Relaxed structures: Ru3Pt

One point defect at a time was put into Ru3Pt: Pt-on-Ru antisite; Pt vacancy; Ru-on-Pt antisite. The perfect cell has 32 atoms. Its lattice was held, and the atoms relaxed.

A neutral Pt-on-Ru antisite in Ru3Pt (Pm-3m), 32-atom cell, relaxed in PBEsol (VASP):
{"group": "P4/mmm", "cell": {"a": 7.597, "c": 7.597}, "sites": [["Pt", "1a", 0, 0, 0], ["Pt", "4j", 0.2525, 0.2525, 0], ["Pt", "4k", 0.2501, 0.2501, 0.5], ["Ru", "1b", 0, 0, 0.5], ["Ru", "1c", 0.5, 0.5, 0], ["Ru", "1d", 0.5, 0.5, 0.5], ["Ru", "2e", 0, 0.5, 0.5], ["Ru", "2f", 0, 0.5, 0], ["Ru", "8s", 0, 0.2525, 0.252], ["Ru", "8t", 0.2497, 0.5, 0.2504]]}

A neutral Pt vacancy in Ru3Pt (Pm-3m), 32-atom cell, relaxed in PBEsol (VASP):
{"group": "Pm-3m", "cell": {"a": 7.597}, "sites": [["Pt", "1b", 0.5, 0.5, 0.5], ["Pt", "3c", 0, 0.5, 0.5], ["Pt", "3d", 0, 0, 0.5], ["Ru", "12i", 0, 0.2463, 0.2463], ["Ru", "12j", 0.251, 0.251, 0.5]]}

A neutral Ru-on-Pt antisite in Ru3Pt (Pm-3m), 32-atom cell, relaxed in PBEsol (VASP):
{"group": "Pm-3m", "cell": {"a": 7.597}, "sites": [["Pt", "1b", 0.5, 0.5, 0.5], ["Pt", "3c", 0, 0.5, 0.5], ["Pt", "3d", 0, 0, 0.5], ["Ru", "1a", 0, 0, 0], ["Ru", "12i", 0, 0.248, 0.248], ["Ru", "12j", 0.2501, 0.2501, 0.5]]}

A neutral Ru-on-Pt antisite in Ru3Pt (Pm-3m), 32-atom cell, relaxed in PBE (CP2K):
{"group": "Pm-3m", "cell": {"a": 7.691}, "sites": [["Pt", "1b", 0.5, 0.5, 0.5], ["Pt", "3c", 0, 0.5, 0.5], ["Pt", "3d", 0, 0, 0.5], ["Ru", "1a", 0, 0, 0], ["Ru", "12i", 0, 0.2479, 0.2479], ["Ru", "12j", 0.2502, 0.2502, 0.5]]}
